Relaxed structures: CoNi2Cu

In CoNi2Cu, every Cu atom was replaced by Mn, Pd or Pt. Each began in the structure of CoNi2Cu, and the atoms and the lattice relaxed within its symmetry.

CoNi2Pt (P2/m), held on the lattice of CoNi2Cu, spin-polarized, relaxed in PBEsol (Quantum ESPRESSO):
{"group": "P2/m", "cell": {"a": 4.296, "b": 2.442, "c": 4.317, "beta": 110.57}, "sites": [["Co", "1a", 0, 0, 0], ["Ni", "1e", 0.5, 0.5, 0], ["Ni", "1g", 0.5, 0, 0.5], ["Pt", "1f", 0, 0.5, 0.5]]}
